Relaxed structures: YSc2In3N6

In YSc2In3N6, every In atom was replaced by Al or Ga. Each began in the structure of YSc2In3N6, and the atoms and the lattice relaxed within its symmetry.

YSc2Ga3N6 (P3m1), held on the lattice of YSc2In3N6, relaxed in PBEsol (VASP):
{"group": "P3m1", "cell": {"a": 3.293, "c": 15.828}, "sites": [["Ga", "1a", 0, 0, 0.1703], ["Ga", "1b", "1/3", "2/3", 0.0084], ["Ga", "1b", "1/3", "2/3", 0.4952], ["N", "1a", 0, 0, 0.4096], ["N", "1a", 0, 0, 0.9234], ["N", "1b", "1/3", "2/3", 0.2432], ["N", "1b", "1/3", "2/3", 0.7554], ["N", "1c", "2/3", "1/3", 0.082], ["N", "1c", "2/3", "1/3", 0.5675], ["Sc", "1c", "2/3", "1/3", 0.3326], ["Sc", "1c", "2/3", "1/3", 0.8465], ["Y", "1a", 0, 0, 0.6659]]}
